Relaxed structures: FeCu2Al4

The crystal structure of FeCu2Al4 was changed from R3m to R-3m or I4/mmm. The composition was held, and the atoms and the lattice relaxed within each structure's symmetry.

FeCu2Al4 (R3m), relaxed in r2SCAN (VASP):
{"group": "R3m", "cell": {"a": 4.076, "c": 39.714}, "sites": [["Al", "3a", 0, 0, 0.0662], ["Al", "3a", 0, 0, 0.1885], ["Al", "3a", 0, 0, 0.3135], ["Al", "3a", 0, 0, 0.4359], ["Al", "3a", 0, 0, 0.5643], ["Al", "3a", 0, 0, 0.688], ["Al", "3a", 0, 0, 0.8043], ["Al", "3a", 0, 0, 0.9372], ["Cu", "3a", 0, 0, 0.3738], ["Cu", "3a", 0, 0, 0.4992], ["Cu", "3a", 0, 0, 0.6262], ["Cu", "3a", 0, 0, 0.8754], ["Fe", "3a", 0, 0, 0.1277], ["Fe", "3a", 0, 0, 0.9997]]}

FeCu2Al4 (R3m), relaxed in PBEsol (VASP):
{"group": "R3m", "cell": {"a": 4.076, "c": 39.711}, "sites": [["Al", "3a", 0, 0, 0.0628], ["Al", "3a", 0, 0, 0.1957], ["Al", "3a", 0, 0, 0.3118], ["Al", "3a", 0, 0, 0.4355], ["Al", "3a", 0, 0, 0.5641], ["Al", "3a", 0, 0, 0.6867], ["Al", "3a", 0, 0, 0.8115], ["Al", "3a", 0, 0, 0.9339], ["Cu", "3a", 0, 0, 0.1247], ["Cu", "3a", 0, 0, 0.3736], ["Cu", "3a", 0, 0, 0.5008], ["Cu", "3a", 0, 0, 0.6263], ["Fe", "3a", 0, 0, 0.0001], ["Fe", "3a", 0, 0, 0.8723]]}

FeCu2Al4 (I4/mmm), relaxed in PBEsol (VASP):
{"group": "I4/mmm", "cell": {"a": 4.043, "c": 11.719}, "sites": [["Al", "8g", 0, 0.5, 0.1127], ["Cu", "4e", 0, 0, 0.2395], ["Fe", "2a", 0, 0, 0]]}
